Relaxed structures: Sb

In pure Sb, a fraction x of the Sb atoms was replaced by Bi. Every composition used one cell of 4 atoms, and the atoms and the lattice relaxed.

Sb (Im-3m), relaxed in PBEsol (VASP):
{"group": "Im-3m", "cell": {"a": 3.736}, "sites": [["Sb", "2a", 0, 0, 0]]}

BiSb3 (Fm-3m), unstable to distortion according to a learned potential, relaxed in PBEsol (VASP):
{"group": "Fm-3m", "cell": {"a": 7.57}, "sites": [["Bi", "4a", 0, 0, 0], ["Sb", "4b", 0, 0, 0.5], ["Sb", "8c", 0.25, 0.25, 0.25]]}

BiSb (Pm-3m), relaxed in PBEsol (VASP):
{"group": "Pm-3m", "cell": {"a": 3.831}, "sites": [["Bi", "1a", 0, 0, 0], ["Sb", "1b", 0.5, 0.5, 0.5]]}

Bi (Im-3m), relaxed in PBEsol (VASP):
{"group": "Im-3m", "cell": {"a": 3.915}, "sites": [["Bi", "2a", 0, 0, 0]]}
